Relaxed structures: SnO

Sheets with different numbers of (001) layers were taken from layered SnO, stacked as in the bulk. Each sheet stands free in vacuum, and its atoms and in-plane lattice relaxed.

SnO (P4/nmm), relaxed in r2SCAN+D3(BJ) (VASP):
{"group": "P4/nmm", "origin": 2, "cell": {"a": 3.787, "c": 4.751}, "sites": [["O", "2a", 0.25, 0.75, 0], ["Sn", "2c", 0.25, 0.25, 0.7586]]}

A sheet of SnO (P4/nmm), 4 layers, relaxed in r2SCAN+D3(BJ) (VASP):
16
Lattice="3.7791 0 0 0 3.7791 0 0 0 29.5658" pbc="T T F"
Sn 0 1.89 6.447
O 0 0 7.61
O 1.89 1.89 7.61
Sn 1.89 0 8.767
Sn 0 1.89 11.247
O 0 0 12.397
O 1.89 1.89 12.397
Sn 1.89 0 13.547
Sn 0 1.89 16.019
O 0 0 17.169
O 1.89 1.89 17.169
Sn 1.89 0 18.319
Sn 0 1.89 20.799
O 0 0 21.956
O 1.89 1.89 21.956
Sn 1.89 0 23.119

A sheet of SnO (P4/nmm), 4 layers, relaxed in LDA (CP2K):
16
Lattice="3.7679 0 0 0 3.7679 0 0 0 29.5658" pbc="T T F"
Sn 0 1.884 6.58
O 0 0 7.736
O 1.884 1.884 7.736
Sn 1.884 0 8.89
Sn 0 1.884 11.286
O 0 0 12.433
O 1.884 1.884 12.433
Sn 1.884 0 13.581
Sn 0 1.884 15.985
O 0 0 17.133
O 1.884 1.884 17.133
Sn 1.884 0 18.28
Sn 0 1.884 20.676
O 0 0 21.829
O 1.884 1.884 21.829
Sn 1.884 0 22.985
